Computed properties of ZrVS8 (P422)

ZrVS8 was derived from ZrMoTe8 (P422; itself made from NbTe4 by substitution) by replacing Mo by V, then replacing Te by S.

How was it computed?
Structure relaxed by PBEsol in the program GPAW. Relaxed separately: the machine-learned potential SevenNet-l3i5 and PBE (VASP).

Computing times, on virtual CPUs of a shared server
Method | k-points | One run
PBEsol (GPAW) | 5×5×5 | 76 s on 2 CPUs
PBE (VASP) | 5×5×5 | not given
TPSS (VASP) | 5×5×5 | not given
SevenNet-l3i5 | n/a | under 1 s on 1 CPU
One run is the wall time to compute the 10-atom cell from scratch, at fixed geometry with those k-points, plus any analysis of its bands, orbitals and charges, which differs between methods.

The density of states is a broadened average over interpolated bands, and can be 20% or more from the value at the Fermi level itself. The formation energy's elemental references include the S8 molecule.

Where are the atoms?
data_ZrVS8
_symmetry_space_group_name_H-M 'P422'
_symmetry_Int_Tables_number 89
_cell_length_a 5.397
_cell_length_b 5.397
_cell_length_c 6.206
_cell_angle_alpha 90
_cell_angle_beta 90
_cell_angle_gamma 90
loop_
_atom_site_label
_atom_site_fract_x
_atom_site_fract_y
_atom_site_fract_z
Zr1 0 0 0
V1 0 0 0.5
S1 0.1283 0.349 0.2682

What does the calculation predict?
Property | Method and value
Formation energy (eV/atom) | PBEsol gives −0.732, SevenNet-l3i5 gives −0.551
Volume per atom (Å³) | PBEsol gives 18.08, SevenNet-l3i5 gives 19.52, PBE gives 19.05
Bulk modulus (GPa) | SevenNet-l3i5 gives 52
Density of states within 0.4 eV of E_F (states/eV per atom) | PBEsol gives 0.29, PBE gives 0.31

It has no band gap in PBEsol, and the states at the Fermi level are mainly V d and S p.

What is known of its stability?
At 0 K, SevenNet-l3i5 finds it unstable, with imaginary vibration at the zone centre (down to 33i cm⁻¹).